LaGdH6 (R-3m)

LaGdH6 was built from LaCeH6 (R-3m; itself made from LaH3 by substitution) by replacing Ce by Gd.

How was it computed?
We optimised the atoms and lattice with plane-wave PBE in VASP, keeping the symmetry. For comparison we relaxed it with the machine-learned potential PET-OMat-S.

Computing times, on virtual CPUs of a shared server
Method | k-points | One run
PBE (VASP) | 12×12×12 | 3 min on 16 CPUs
PET-OMat-S | n/a | under 1 s on 1 CPU
One run is the wall time to compute the 8-atom cell from scratch, at fixed geometry with those k-points, plus any analysis of its bands, orbitals and charges, which differs between methods.

The density of states is a broadened average over interpolated bands, and can be 20% or more from the value at the Fermi level itself. The orbitals' densities at the program's own Fermi level add up to more than the PBE density of states. Two such values in three are over 10% too low, and some by half. PBE: The 4f electrons are frozen in the core as in Lu3+, so there are no 4f levels or moments; without U the 4f levels lie too near the Fermi level. Bulk LaGdH6 was computed with parallel spins. At its relaxed geometry under PBE, one antiparallel start ends within 15 meV per magnetic atom, so the true order is left open.

What does the calculation predict?
Property | Method and value
Formation energy (eV/atom) | PBE gives −0.555, PET-OMat-S gives −0.586
Spin moment per atom (μB) | PBE gives 0.87
Volume per atom (Å³) | PBE gives 9.90, PET-OMat-S gives 9.96
Bulk modulus (GPa) | PET-OMat-S gives 76
Density of states at E_F (states/eV per atom) | PBE gives 0.14

It has no band gap in PBE, and the states at the Fermi level are mainly Gd f.

What is known of its stability?
At 0 K, PET-OMat-S finds it unstable, with imaginary vibration in a supercell of 64 atoms (down to 55i cm⁻¹).

Where are the atoms?
The crystal is trigonal, R-3m (No. 166, hexagonal axes), with a = 3.821 Å, c = 18.787 Å. Its sites are H 6c (0, 0, 0.2471), 6c (0, 0, 0.1196), 6c (0, 0, 0.3711); La 3b (0, 0, 1/2); Gd 3a (0, 0, 0).